Relaxed structures: MoN

The amount of S in MoN was varied, by putting it in place of one N atom (site 2 of 2) in cells of 48 and 16 atoms. In each cell the atoms and the lattice relaxed.

S substituting for N (site 2 of 2) in MoN (P63mc), 4.17% S, relaxed in PBEsol (Quantum ESPRESSO):
{"group": "R3", "cell": {"a": 9.9, "c": 16.944}, "sites": [["Mo", "9b", 0, 0.3344, 0.3284], ["Mo", "9b", 0.0007, 0.8101, 0.9949], ["Mo", "9b", 0.0007, 0.8439, 0.831], ["Mo", "9b", 0.0009, 0.8447, 0.4974], ["Mo", "9b", 0.0009, 0.334, 0.8281], ["Mo", "9b", 0.0028, 0.8369, 0.1677], ["Mo", "9b", 0.0053, 0.8284, 0.3315], ["Mo", "9b", 0.1602, 0.6675, 0.3311], ["N", "3a", 0, 0, 0.407], ["N", "3a", 0, 0, 0.7427], ["N", "9b", 0.0021, 0.5027, 0.4159], ["N", "9b", 0.0066, 0.6684, 0.2404], ["N", "9b", 0.1644, 0.4975, 0.5819], ["N", "9b", 0.1662, 0.335, 0.4163], ["N", "9b", 0.1667, 0.0003, 0.5822], ["N", "9b", 0.1675, 0.4972, 0.9164], ["N", "9b", 0.1681, 0.8301, 0.0812], ["S", "3a", 0, 0, 0.071]]}

S substituting for N (site 2 of 2) in MoN (P63mc), 12.5% S, relaxed in PBEsol (Quantum ESPRESSO):
{"group": "P3m1", "cell": {"a": 5.769, "c": 5.75}, "sites": [["Mo", "1a", 0, 0, 0.0085], ["Mo", "1a", 0, 0, 0.5092], ["Mo", "3d", 0.0255, 0.5127, 0.0171], ["Mo", "3d", 0.0258, 0.5129, 0.5015], ["N", "1b", "1/3", "2/3", 0.2589], ["N", "3d", 0.1683, 0.3366, 0.7591], ["N", "3d", 0.3277, 0.1638, 0.2591], ["S", "1c", "2/3", "1/3", 0.759]]}
